Relaxed structures: Ca2Pt3O8

One point defect at a time was put into Ca2Pt3O8: O vacancy (3-fold site); O vacancy (4-fold site); Ca vacancy. The perfect cell has 26 atoms. Its lattice was held, and the atoms relaxed.

Ca2Pt3O8 (R-3m), relaxed in LDA (VASP):
{"group": "R-3m", "cell": {"a": 6.192, "c": 15.021}, "sites": [["Ca", "6c", 0, 0, 0.1445], ["O", "6c", 0, 0, 0.3957], ["O", "18h", 0.0358, 0.5179, 0.405], ["Pt", "9e", 0, 0.5, 0]]}

A neutral O vacancy (3-fold site) in Ca2Pt3O8 (R-3m), 26-atom cell, relaxed in LDA (VASP):
{"group": "R3m", "cell": {"a": 6.192, "c": 30.043}, "sites": [["Ca", "3a", 0, 0, 0.0715], ["Ca", "3a", 0, 0, 0.4261], ["Ca", "3a", 0, 0, 0.5712], ["Ca", "3a", 0, 0, 0.928], ["O", "3a", 0, 0, 0.1979], ["O", "3a", 0, 0, 0.3041], ["O", "3a", 0, 0, 0.802], ["O", "9b", 0.0353, 0.5176, 0.7975], ["O", "9b", 0.0384, 0.5192, 0.2977], ["O", "9b", 0.1829, 0.3659, 0.0354], ["O", "9b", 0.1851, 0.3701, 0.536], ["Pt", "9b", 0.1668, 0.3335, 0.8333], ["Pt", "9b", 0.173, 0.346, 0.3339]]}

A neutral O vacancy (4-fold site) in Ca2Pt3O8 (R-3m), 26-atom cell, relaxed in LDA (VASP) (doubtful: the result may have an error that comes from the set-up or the analysis):
25
Lattice="-6.1923 0 0 3.0961 -5.3627 0 3.0961 -1.7875 10.0142" pbc="T T T"
Pt 0 -5.319 0.015
Pt -4.645 -2.635 0.032
Pt -1.548 -2.635 0.032
O -3.096 -1.737 0.961
O -1.363 -4.321 1.111
O 1.363 -4.321 1.111
O 0 -1.947 1.148
Ca 3.096 -5.29 2.139
Ca 0 -3.568 2.902
O -1.735 -4.615 3.904
O 1.735 -4.615 3.904
O -3.096 -1.847 4.038
Pt 3.096 -3.612 4.997
Pt -1.465 -0.966 4.959
Pt 1.465 -0.966 4.959
O 3.096 -5.426 5.919
O 0 -5.585 6.028
O -1.696 -2.636 6.065
O 1.696 -2.636 6.065
Ca 0 -3.61 7.171
Ca -3.096 -1.772 7.788
O 0 -5.145 8.972
O -1.38 -2.739 8.953
O 1.38 -2.739 8.953
O 3.096 -5.311 9.106

A neutral Ca vacancy in Ca2Pt3O8 (R-3m), 26-atom cell, spin-polarized, relaxed in LDA (VASP):
{"group": "R3m", "cell": {"a": 6.192, "c": 30.043}, "sites": [["Ca", "3a", 0, 0, 0.0718], ["Ca", "3a", 0, 0, 0.429], ["Ca", "3a", 0, 0, 0.9248], ["O", "3a", 0, 0, 0.1974], ["O", "3a", 0, 0, 0.3023], ["O", "3a", 0, 0, 0.6987], ["O", "3a", 0, 0, 0.8007], ["O", "9b", 0.0229, 0.5115, 0.3018], ["O", "9b", 0.0386, 0.5193, 0.7971], ["O", "9b", 0.1854, 0.3708, 0.5333], ["O", "9b", 0.1857, 0.3714, 0.0358], ["Pt", "9b", 0.002, 0.501, 0.4995], ["Pt", "9b", 0.1674, 0.3348, 0.3335]]}
